Relaxed structures: Mg3CdZn2O6

One point defect at a time was put into Mg3CdZn2O6: Zn vacancy (site 1 of 2); Cd-on-Zn antisite (site 1 of 2); Mg-on-Zn antisite (site 2 of 2). The perfect cell has 36 atoms. Its lattice was held, and the atoms relaxed.

Mg3CdZn2O6 (Cm), relaxed in PBE (VASP):
{"group": "Cm", "cell": {"a": 12.158, "b": 3.346, "c": 7.903, "beta": 104.12}, "sites": [["Cd", "2a", 0.218, 0.5, 0.9389], ["Mg", "2a", 0.1092, 0, 0.2325], ["Mg", "2a", 0.281, 0.5, 0.5473], ["Mg", "2a", 0.3924, 0, 0.2831], ["O", "2a", 0.087, 0.5, 0.0906], ["O", "2a", 0.147, 0.5, 0.6547], ["O", "2a", 0.2634, 0, 0.4022], ["O", "2a", 0.3324, 0, 0.0291], ["O", "2a", 0.4284, 0.5, 0.737], ["O", "2a", 0.4805, 0.5, 0.3505], ["Zn", "2a", 0.0524, 0, 0.6045], ["Zn", "2a", 0.4478, 0, 0.89]]}

A neutral Zn vacancy (site 1 of 2) in Mg3CdZn2O6 (Cm), 36-atom cell, spin-polarized, relaxed in PBE (VASP):
35
Lattice="-6.0788 -5.0184 -0.0281 6.0788 -5.0184 0.0281 -1.9633 0 7.6557" pbc="T T T"
O -2.116 -8.282 0.2
O -2.116 -5.101 0.2
O 3.929 -6.691 0.362
O 0.918 -8.34 0.664
O 0.918 -5.042 0.664
O 0.913 -1.673 0.887
Mg 0.915 -6.691 1.782
Mg -5.236 -4.968 1.763
Mg 0.843 -3.396 1.791
Mg -1.887 -8.336 2.16
Mg -1.887 -5.046 2.16
Mg -1.802 -1.673 2.233
O -0.893 -6.691 2.681
O 5.149 -4.973 2.722
O -0.93 -3.391 2.694
O -3.689 -5.026 3.043
O 2.437 -6.691 3.118
O 2.39 -3.338 3.071
Mg -3.773 -6.691 4.156
Mg 2.342 -5 4.186
Mg -3.737 -3.364 4.158
Zn -0.532 -6.691 4.632
Zn -6.645 -4.983 4.624
Zn -0.566 -3.381 4.652
O 0.529 -8.35 5.034
O 0.529 -5.032 5.034
O 0.458 -1.673 5.003
O 3.773 -4.717 5.53
O -2.306 -3.647 5.502
O -2.315 -6.691 5.61
Zn -2.388 -8.322 6.83
Zn -2.388 -5.061 6.83
Cd -5.467 -6.691 7.163
Cd 0.908 -5.024 7.197
Cd -5.171 -3.34 7.169

A neutral Cd-on-Zn antisite (site 1 of 2) in Mg3CdZn2O6 (Cm), 36-atom cell, relaxed in PBE (VASP):
36
Lattice="-6.0788 -5.0184 -0.0281 6.0788 -5.0184 0.0281 -1.9633 0 7.6557" pbc="T T T"
O -2.088 -5.011 0.211
O 3.991 -3.353 0.239
O 3.804 -6.691 0.335
O 0.855 -8.368 0.716
O 0.855 -5.015 0.716
O 0.987 -1.673 0.805
Mg 0.889 -6.691 1.793
Mg -5.197 -5.009 1.784
Mg 0.882 -3.355 1.812
Mg -1.857 -8.363 2.158
Mg -1.857 -5.02 2.158
Mg -1.885 -1.673 2.207
O -0.917 -6.691 2.68
O 5.157 -5.02 2.698
O -0.922 -3.344 2.67
O 2.403 -6.691 3.134
O -3.658 -5.023 3.062
O 2.42 -3.341 3.09
Mg -3.733 -6.691 4.17
Mg 2.338 -4.995 4.19
Mg -3.741 -3.369 4.162
Zn -0.543 -6.691 4.624
Zn -6.602 -4.993 4.576
Zn -0.524 -3.371 4.604
O 0.52 -8.354 5.02
O 0.52 -5.029 5.02
O 0.492 -1.673 5.021
O -2.299 -3.499 5.544
O -2.312 -6.691 5.624
O 3.78 -4.865 5.572
Zn -2.381 -8.323 6.813
Zn -2.381 -5.059 6.813
Cd -2.395 -1.673 6.784
Cd -5.245 -6.691 7.17
Cd 0.763 -4.982 7.199
Cd -5.316 -3.382 7.171

A neutral Mg-on-Zn antisite (site 2 of 2) in Mg3CdZn2O6 (Cm), 36-atom cell, relaxed in PBE (VASP):
36
Lattice="-6.0788 -5.0184 -0.0281 6.0788 -5.0184 0.0281 -1.9633 0 7.6557" pbc="T T T"
O 3.982 -6.691 0.247
O -2.091 -5.026 0.209
O 3.988 -3.338 0.237
O 0.878 -8.364 0.694
O 0.878 -5.018 0.694
O 0.875 -1.673 0.698
Mg 0.862 -6.691 1.78
Mg -5.213 -5.018 1.757
Mg 0.866 -3.346 1.785
Mg -1.862 -8.355 2.157
Mg -1.862 -5.028 2.157
Mg -1.872 -1.673 2.17
O -0.92 -6.691 2.712
O 5.149 -5.015 2.712
O -0.93 -3.349 2.684
O 2.398 -6.691 3.101
O -3.668 -5.02 3.063
O 2.411 -3.344 3.091
Mg -3.739 -6.691 4.178
Mg 2.34 -5.011 4.209
Mg -3.739 -3.353 4.181
Mg -0.533 -6.691 4.638
Zn -6.621 -5.011 4.605
Zn -0.542 -3.353 4.633
O 0.499 -8.351 5.024
O 0.499 -5.032 5.024
O 0.501 -1.673 5.019
O -2.295 -6.691 5.618
O -2.316 -3.347 5.639
O 3.763 -5.017 5.667
Zn -2.381 -8.354 6.802
Zn -2.381 -5.029 6.802
Zn -2.386 -1.673 6.809
Cd -5.28 -6.691 7.171
Cd 0.813 -5.012 7.203
Cd -5.266 -3.352 7.175
